Relaxed structures: In4GaAs4Sb

One point defect at a time was put into In4GaAs4Sb: As vacancy (site 2 of 4); Ga-on-In antisite (site 1 of 4). The perfect cell has 30 atoms. Its lattice was held, and the atoms relaxed.

In4GaAs4Sb (Imm2), relaxed in r2SCAN:
{"group": "Imm2", "cell": {"a": 4.326, "b": 4.329, "c": 30.517}, "sites": [["As", "2a", 0, 0, 0.1958], ["As", "2a", 0, 0, 0.3956], ["As", "2a", 0, 0, 0.6102], ["As", "2a", 0, 0, 0.7958], ["Ga", "2b", 0, 0.5, 0.653], ["In", "2b", 0, 0.5, 0.0599], ["In", "2b", 0, 0.5, 0.2459], ["In", "2b", 0, 0.5, 0.4454], ["In", "2b", 0, 0.5, 0.8455], ["Sb", "2a", 0, 0, 0.0028]]}

In4GaAs4Sb (Imm2), relaxed in PBEsol:
{"group": "Imm2", "cell": {"a": 4.317, "b": 4.319, "c": 30.312}, "sites": [["As", "2a", 0, 0, 0.1958], ["As", "2a", 0, 0, 0.3957], ["As", "2a", 0, 0, 0.6101], ["As", "2a", 0, 0, 0.7958], ["Ga", "2b", 0, 0.5, 0.653], ["In", "2b", 0, 0.5, 0.0599], ["In", "2b", 0, 0.5, 0.2459], ["In", "2b", 0, 0.5, 0.4455], ["In", "2b", 0, 0.5, 0.8455], ["Sb", "2a", 0, 0, 0.0028]]}

A neutral As vacancy (site 2 of 4) in In4GaAs4Sb (Imm2), 30-atom cell, spin-polarized, relaxed in r2SCAN:
29
Lattice="4.3264 4.3292 0 8.6529 -4.3292 0 -2.1632 -2.1646 -15.2585" pbc="T T T"
Sb -2.126 -2.147 -15.213
Sb 2.102 -2.146 -15.199
Sb 6.537 -2.15 -15.234
In 6.473 -4.293 -13.447
In 2.16 0.044 -13.424
In 6.502 0.02 -13.444
As 4.323 -4.246 -11.876
As 8.632 -4.235 -11.88
As 4.339 0.065 -11.881
Ga 0.027 -2.061 -10.558
Ga 4.324 -2.085 -10.526
Ga 8.61 -2.06 -10.534
As 10.824 -2.061 -9.281
As 2.189 -2.016 -9.168
As 6.433 -1.964 -9.155
In 6.53 -4.215 -7.781
In 2.233 0.194 -7.606
In 6.294 0.218 -7.496
As 8.659 -0.091 -6.254
As -0.008 -0.131 -6.222
In 4.316 1.603 -5.356
In 8.699 -2.299 -4.702
In 4.321 -2.604 -4.399
As 2.338 2.05 -3.387
As 6.293 2.081 -3.359
As 6.551 -2.18 -3.134
In 2.149 -0.053 -1.797
In 10.886 -0.153 -1.744
In 6.464 0.04 -1.639

A neutral As vacancy (site 2 of 4) in In4GaAs4Sb (Imm2), 30-atom cell, spin-polarized, relaxed in PBEsol:
29
Lattice="4.3166 4.3193 0 8.6332 -4.3193 0 -2.1583 -2.1597 -15.1559" pbc="T T T"
Sb -2.115 -2.14 -15.116
Sb 2.088 -2.144 -15.1
Sb 6.527 -2.144 -15.142
In 6.46 -4.281 -13.361
In 6.489 0.015 -13.355
In 2.155 0.043 -13.336
As 4.317 -4.24 -11.797
As 8.612 -4.224 -11.799
As 4.331 0.059 -11.799
Ga 0.033 -2.059 -10.486
Ga 4.319 -2.089 -10.45
Ga 8.588 -2.057 -10.456
As 10.804 -2.046 -9.215
As 2.185 -2.011 -9.1
As 6.42 -1.954 -9.083
In 6.529 -4.198 -7.714
In 2.203 0.198 -7.562
In 6.265 0.218 -7.437
As 8.633 -0.097 -6.219
As -0.003 -0.146 -6.142
In 4.314 1.558 -5.348
In 8.686 -2.281 -4.655
In 4.299 -2.606 -4.358
As 2.364 2.053 -3.382
As 6.248 2.084 -3.351
As 6.534 -2.164 -3.108
In 2.141 -0.045 -1.802
In 10.868 -0.147 -1.744
In 6.447 0.058 -1.632

A neutral Ga-on-In antisite (site 1 of 4) in In4GaAs4Sb (Imm2), 30-atom cell, relaxed in r2SCAN:
30
Lattice="4.3264 4.3292 0 8.6529 -4.3292 0 -2.1632 -2.1646 -15.2585" pbc="T T T"
Sb 6.49 -2.165 -15.174
In 6.504 -4.356 -13.464
In 2.163 0 -13.498
In 6.475 0.027 -13.464
As 4.326 -4.329 -11.935
As 0.013 0.004 -11.925
As 4.314 -0.004 -11.925
Ga 0 -2.165 -10.6
Ga 4.332 -2.167 -10.606
Ga 8.648 -2.163 -10.606
As 2.17 -2.17 -9.282
As 6.49 -2.165 -9.282
As 10.809 -2.159 -9.282
In 6.479 -4.326 -7.737
In 2.163 0 -7.741
In 6.501 -0.004 -7.737
As -0.009 -0.017 -6.211
As 4.335 0.017 -6.211
As 8.653 0 -6.183
In 8.666 -2.191 -4.678
In 4.313 -2.139 -4.678
In 4.326 2.165 -4.649
As 6.49 -2.165 -3.168
As 2.16 2.051 -3.1
As 6.493 2.278 -3.1
Ga 2.163 0 -1.668
In 6.475 0.032 -1.659
In 10.831 -0.032 -1.659
Sb 0.103 0.001 -0.012
Sb 4.224 -0.001 -0.012

A neutral Ga-on-In antisite (site 1 of 4) in In4GaAs4Sb (Imm2), 30-atom cell, relaxed in PBEsol:
30
Lattice="4.3166 4.3193 0 8.6332 -4.3193 0 -2.1583 -2.1597 -15.1559" pbc="T T T"
Sb 6.475 -2.16 -15.07
In 6.489 -4.347 -13.373
In 2.158 0 -13.409
In 6.461 0.028 -13.373
As 4.317 -4.319 -11.856
As 0.013 0.004 -11.846
As 4.303 -0.004 -11.846
Ga 0 -2.16 -10.53
Ga 4.322 -2.162 -10.535
Ga 8.628 -2.157 -10.535
As 2.165 -2.166 -9.221
As 6.475 -2.16 -9.22
As 10.785 -2.154 -9.221
In 6.463 -4.316 -7.685
In 2.158 0 -7.69
In 6.487 -0.004 -7.685
As -0.008 -0.017 -6.17
As 4.325 0.017 -6.17
As 8.633 0 -6.14
In 8.646 -2.185 -4.645
In 4.304 -2.134 -4.645
In 4.317 2.16 -4.618
As 6.475 -2.16 -3.144
As 2.155 2.05 -3.08
As 6.478 2.269 -3.08
Ga 2.158 0 -1.659
In 6.461 0.031 -1.646
In 10.806 -0.031 -1.646
Sb 0.103 0.001 -0.011
Sb 4.213 -0.001 -0.011
